Computed properties of Ni2PdSe4 (Cmmm)

Ni2PdSe4 was derived from Ni3O4 (Cmmm) by replacing 33.3% of the Ni by Pd in an ordered pattern, then replacing O by Se.

r2SCAN: meta-GGA DFT (our DFT code), gave the structure
HSE06: hybrid DFT (our DFT code), relaxed for itself
PBEsol: plane-wave DFT (our DFT code), relaxed for itself

Computing times, on virtual CPUs of a shared AMD EPYC server
Method | k-points | One run
r2SCAN (our DFT code) | 6×6×6 | 98 s on 2 CPUs
PBEsol (our DFT code) | 6×6×6 | 1.8 min on 1 CPU
r2SCAN-L (VASP) | 6×6×6 | not given
r2SCAN+rVV10 (our DFT code) | 6×6×6 | 52 s on 2 CPUs
HISS (our DFT code) | 6×6×6 | 60 s on 16 CPUs
HSE06 (our DFT code) | 6×6×6 | 59 s on 16 CPUs
PBEsol+DMFT (w2dynamics) | 10×6×6 | not given
One run is the wall time to compute the 14-atom cell from scratch, at fixed geometry with those k-points, plus any analysis of its bands, orbitals and charges, which differs between methods. DMFT's k-points and times are for primitive cells, which can have fewer atoms, and one run covers its bands and all the iterations of its loop.

The properties listed below are for a state with no moment on Ni. HSE06 tends to make a metal's bands too wide and its moments too large, so a GGA is often nearer to measurement. The density of states is a broadened average over interpolated bands, and can be 20% or more from the value at the Fermi level itself.

Property | r2SCAN | HSE06 | PBEsol
Formation energy (eV/atom) | −0.213 | −0.201 | −0.200
Volume per atom (Å³) | 18.02 | 17.88 | 17.14
Bulk modulus (GPa) | n/a | n/a | 80
Density of states within 0.4 eV of E_F (states/eV per atom) | 0.62 | 0.46 | 0.67
Shear modulus (GPa) | n/a | n/a | 27
Debye temperature from elasticity (K) | n/a | n/a | 246

It has no band gap in r2SCAN, and the states at the Fermi level are mainly Se p and Ni d. It has none in HISS or HSE06 either. Dynamical mean-field theory (PBEsol+DMFT in w2dynamics; U = 8.9 eV and J = 0.93 eV on Ni d; U = 5.2 eV and J = 0.7 eV on Pd d; a static U of 3 eV on Se p) describes the paramagnet at 600 K. Such results depend on U and J, and some true Mott insulators stay metals. The paramagnet is a Fermi liquid. It has a mass enhancement of 1.4 and no large unscreened d moment.

At 0 K, r2SCAN finds no imaginary vibration at the zone centre, though HSE06 finds it unstable, with imaginary vibration at the zone centre (down to 92i cm⁻¹).

The crystal is orthorhombic (Cmmm). Its 14-atom cell in fractional coordinates:
a, b, c = 6.989, 7.092, 7.092 Å; α, β, γ = 61.02°, 60.48°, 60.48°
Se 0.2475 0.25 0.75
Se 0.7525 0.25 0.75
Se 0.248 0.252 0.252
Se 0.752 0.748 0.748
Se 0.2475 0.75 0.25
Se 0.7525 0.75 0.25
Se 0.248 0.752 0.752
Se 0.752 0.248 0.248
Pd 0 0 0
Pd 0 0.5 0.5
Ni 0.5 0 0.5
Ni 0 0.5 0
Ni 0.5 0.5 0
Ni 0 0 0.5